Computed properties of Sn4Se5Te3 (Cm)

This crystal was modelled from W4Se5Te3 (Cm; itself made from WSe2 by substitution) by replacing W by Sn.

How was it computed?
The geometry is from PBE+D3(BJ) (VASP, 450 eV cutoff) under symmetry constraints.

Computing times, on virtual CPUs of a shared server
Method | k-points | One run
PBE+D3(BJ) (VASP) | 10×6×10 | 2.9 min on 12 CPUs
r2SCAN+rVV10 (VASP) | 10×6×10 | 9.8 min on 16 CPUs
One run is the wall time to compute the 12-atom cell from scratch, at fixed geometry with those k-points, plus any analysis of its bands, orbitals and charges, which differs between methods.

The cell's proportions changed by 44% as it relaxed. A machine-learned potential finds that this structure, once disturbed, distorts and gains at least 118 meV per atom. The density of states is a broadened average over interpolated bands, and can be 20% or more from the value at the Fermi level itself.

Where are the atoms?
Monoclinic, Cm (No. 8), with a = 24.410 Å, b = 4.270 Å, c = 6.882 Å, β = 105.9°
Se 2a (0.2000, 0, 0.609), 2a (0.7967, 0, 0.382), 2a (0.4491, 0, 0.046), 2a (0.7074, 0, 0.110), 2a (0.5524, 0, 0.947)
Te 2a (0.9490, 0, 0.575), 2a (0.0511, 0, 0.430), 2a (0.2925, 0, 0.910)
Sn 2a (0.3674, 0, 0.642), 2a (0.6303, 0, 0.345), 2a (0.8821, 0, 0.148), 2a (0.1219, 0, 0.856)

What does the calculation predict?
Formation energy (eV/atom): PBE+D3(BJ) gives −0.149
Volume per atom (Å³): PBE+D3(BJ) gives 28.74
Density of states within 0.4 eV of E_F (states/eV per atom): PBE+D3(BJ) gives 0.30

It has no band gap in PBE+D3(BJ), and the states at the Fermi level are mainly Se p, Te p and Sn s. Local-orbital optB88-vdW in the program CP2K disagrees on the volume per atom, giving 32.09 Å³.